Relaxed structures: W3MoS8

Biaxial strain was applied to W3MoS8 in the (010) plane. Positive strain is tensile. Indices refer to the conventional cell of the ordered crystal (Pmm2). On the hexagonal axes of the simpler crystal in which Mo and W aren't told apart, (010) is of the type {0001}. The atoms and the rest of the lattice relaxed, so that the only stress is the imposed one.

W3MoS8 (Pmm2), -0.5% biaxial strain in the (010) plane, relaxed in PBE+D3(BJ) (VASP):
{"group": "Pmm2", "cell": {"a": 3.137, "b": 12.136, "c": 5.434}, "sites": [["Mo", "1d", 0.5, 0.5, 0.8325], ["S", "2g", 0, 0.1303, 0.3334], ["S", "2g", 0, 0.3702, 0.6667], ["S", "2h", 0.5, 0.1303, 0.8333], ["S", "2h", 0.5, 0.3703, 0.1665], ["W", "1a", 0, 0, 0.6667], ["W", "1b", 0, 0.5, 0.3343], ["W", "1c", 0.5, 0, 0.1666]]}

W3MoS8 (Pmm2), -1% biaxial strain in the (010) plane, relaxed in PBE+D3(BJ) (VASP):
{"group": "Pmm2", "cell": {"a": 3.121, "b": 12.157, "c": 5.406}, "sites": [["Mo", "1d", 0.5, 0.5, 0.8326], ["S", "2g", 0, 0.1305, 0.3332], ["S", "2g", 0, 0.37, 0.667], ["S", "2h", 0.5, 0.1305, 0.8332], ["S", "2h", 0.5, 0.37, 0.1666], ["W", "1a", 0, 0, 0.6666], ["W", "1b", 0, 0.5, 0.3344], ["W", "1c", 0.5, 0, 0.1665]]}

W3MoS8 (Pmm2), -1.5% biaxial strain in the (010) plane, relaxed in PBE+D3(BJ) (VASP):
{"group": "Pmm2", "cell": {"a": 3.105, "b": 12.177, "c": 5.379}, "sites": [["Mo", "1d", 0.5, 0.5, 0.8327], ["S", "2g", 0, 0.1308, 0.3332], ["S", "2g", 0, 0.3698, 0.6671], ["S", "2h", 0.5, 0.1308, 0.8331], ["S", "2h", 0.5, 0.3698, 0.1666], ["W", "1a", 0, 0, 0.6665], ["W", "1b", 0, 0.5, 0.3344], ["W", "1c", 0.5, 0, 0.1665]]}

W3MoS8 (Pmm2), -1.5% biaxial strain in the (010) plane, other dimensions held, relaxed in PBE+D3(BJ) (VASP):
{"group": "Pmm2", "cell": {"a": 3.105, "b": 12.115, "c": 5.379}, "sites": [["Mo", "1d", 0.5, 0.5, 0.8327], ["S", "2g", 0, 0.1314, 0.3332], ["S", "2g", 0, 0.3692, 0.6671], ["S", "2h", 0.5, 0.1314, 0.8331], ["S", "2h", 0.5, 0.3692, 0.1666], ["W", "1a", 0, 0, 0.6665], ["W", "1b", 0, 0.5, 0.3344], ["W", "1c", 0.5, 0, 0.1664]]}
